Relaxed structures: In3Ga2As5

In In3Ga2As5, every In atom was replaced by Al or Sb. Each began in the structure of In3Ga2As5, and the atoms and the lattice relaxed within its symmetry.

In3Ga2As5 (R3m), relaxed in PBEsol (our DFT code):
{"group": "R3m", "cell": {"a": 4.184, "c": 51.4}, "sites": [["As", "3a", 0, 0, 0.0015], ["As", "3a", 0, 0, 0.2029], ["As", "3a", 0, 0, 0.3969], ["As", "3a", 0, 0, 0.5984], ["As", "3a", 0, 0, 0.7997], ["Ga", "3a", 0, 0, 0.3493], ["Ga", "3a", 0, 0, 0.5507], ["In", "3a", 0, 0, 0.1517], ["In", "3a", 0, 0, 0.7487], ["In", "3a", 0, 0, 0.9502]]}

In3Ga2As5 (R3m), relaxed in LDA (SIESTA):
{"group": "R3m", "cell": {"a": 4.173, "c": 51.238}, "sites": [["As", "3a", 0, 0, 0.2002], ["As", "3a", 0, 0, 0.4016], ["As", "3a", 0, 0, 0.603], ["As", "3a", 0, 0, 0.7971], ["As", "3a", 0, 0, 0.9986], ["Ga", "3a", 0, 0, 0.4493], ["Ga", "3a", 0, 0, 0.6507], ["In", "3a", 0, 0, 0.0498], ["In", "3a", 0, 0, 0.2512], ["In", "3a", 0, 0, 0.8484]]}

Al3Ga2As5 (R3m), relaxed in PBEsol (our DFT code):
{"group": "R3m", "cell": {"a": 4.009, "c": 49.085}, "sites": [["Al", "3a", 0, 0, 0.0501], ["Al", "3a", 0, 0, 0.2501], ["Al", "3a", 0, 0, 0.85], ["As", "3a", 0, 0, 0], ["As", "3a", 0, 0, 0.2], ["As", "3a", 0, 0, 0.3999], ["As", "3a", 0, 0, 0.6], ["As", "3a", 0, 0, 0.7999], ["Ga", "3a", 0, 0, 0.4499], ["Ga", "3a", 0, 0, 0.65]]}

Sb3Ga2As5 (R3m), unstable to distortion according to a learned potential, relaxed in r2SCAN (our DFT code) (doubtful: it relaxed to a cell whose proportions differ from the given one's by over 8%):
{"group": "R3m", "cell": {"a": 3.942, "c": 70.032}, "sites": [["As", "3a", 0, 0, 0.1998], ["As", "3a", 0, 0, 0.4059], ["As", "3a", 0, 0, 0.6124], ["As", "3a", 0, 0, 0.7874], ["As", "3a", 0, 0, 0.9939], ["Ga", "3a", 0, 0, 0.444], ["Ga", "3a", 0, 0, 0.6505], ["Sb", "3a", 0, 0, 0.0519], ["Sb", "3a", 0, 0, 0.2585], ["Sb", "3a", 0, 0, 0.8456]]}

Sb3Ga2As5 (R3m), unstable to distortion according to a learned potential, relaxed in LDA (SIESTA):
{"group": "R3m", "cell": {"a": 3.954, "c": 62.57}, "sites": [["As", "3a", 0, 0, 0.0041], ["As", "3a", 0, 0, 0.207], ["As", "3a", 0, 0, 0.3905], ["As", "3a", 0, 0, 0.5935], ["As", "3a", 0, 0, 0.799], ["Ga", "3a", 0, 0, 0.3495], ["Ga", "3a", 0, 0, 0.5528], ["Sb", "3a", 0, 0, 0.1561], ["Sb", "3a", 0, 0, 0.7472], ["Sb", "3a", 0, 0, 0.9503]]}
